Orthorhombic Gd3RuRh4 from first principles

The starting structure is that of Zr3Rh5 (Cmcm), with Zr replaced by Gd, and the Rh on one of its sites replaced by Ru.

VASP relaxed the atoms and the lattice in PBE+U, with PBE PAW potentials (Ru_pv, Rh_pv, Gd), a 520 eV cutoff, Gaussian smearing of 0.1 eV, U = 6 eV on Gd f and 5×5×3 k-points along the computed cell's own vectors. The spins are collinear and spin–orbit coupling is left out, so no moment has an orbital part. An atom's moment is the part within a sphere round it, so the atoms' moments needn't add up to the cell's. In a test, a search of spin orders like the one below ended with antiparallel spins for three in four known antiferromagnets, and with parallel ones for seven in eight ferromagnets.

Computing times, on virtual CPUs of a shared Intel Xeon server
Method | k-points | Work | Runs | Total CPU time
PBE+U (VASP) | 5×5×3 | 1 cell of 16 atoms, relaxed | 7 | 48 h
A total includes any relaxation, mostly from another method's geometry, and further runs for band edges, spin states, other properties or references, whose cells and meshes can differ.

The PBE+U formation energy is against the pure elements, each relaxed by the same method, and has no fitted corrections. In a test on known compounds, such values lay typically 0.05 eV per atom from measured enthalpies, and over 0.18 in one case of ten. It doesn't show whether the crystal is stable against other compounds.

The crystal is orthorhombic (Cmcm). Its 16-atom cell in extended XYZ format, in Å:
16
Lattice="4.5993 -3.5396 0 4.5993 3.5396 0 0 0 9.4529" pbc="T T T"
Ru 4.599 3.349 2.363
Ru 4.599 -3.349 7.09
Rh 4.599 1.44 0.443
Rh 4.599 1.44 4.284
Rh 4.599 -1.44 9.01
Rh 4.599 -1.44 5.169
Rh 2.523 -1.54 7.09
Rh 6.676 1.54 2.363
Rh 6.676 -1.54 7.09
Rh 2.523 1.54 2.363
Gd 4.599 0.665 7.09
Gd 4.599 -0.665 2.363
Gd 1.912 0 4.726
Gd 7.287 0 0
Gd 7.287 0 4.726
Gd 1.912 0 0

Spin moments in μB, in the same order of atoms:
PBE+U: −0.57 −0.57 −0.14 −0.14 −0.14 −0.14 −0.20 −0.20 −0.20 −0.20 6.91 6.91 6.91 6.91 6.91 6.91

Net spin moment of the 16-atom cell: PBE+U gives 40.81 μB
Formation energy: PBE+U gives −0.410 eV/atom
Volume: PBE+U gives 19.24 Å³ per atom

In PBE+U the state given has antiparallel spins that don't cancel, and no gap or one of under 0.1 eV. Its spins started with sizes of 7 μB on Gd. The crystal was first relaxed from a start with parallel spins, and two other patterns of signs were then tried at that geometry. The first state is the one given. The nearest other had antiparallel spins that don't cancel, with a net moment of 26.68 μB for this cell, and lay 2 meV per atom of Gd above it. So small a difference leaves the true order open. The relaxation kept the symmetry of the atoms and their starting spins. Any distortions of under 0.02 Å were then averaged out.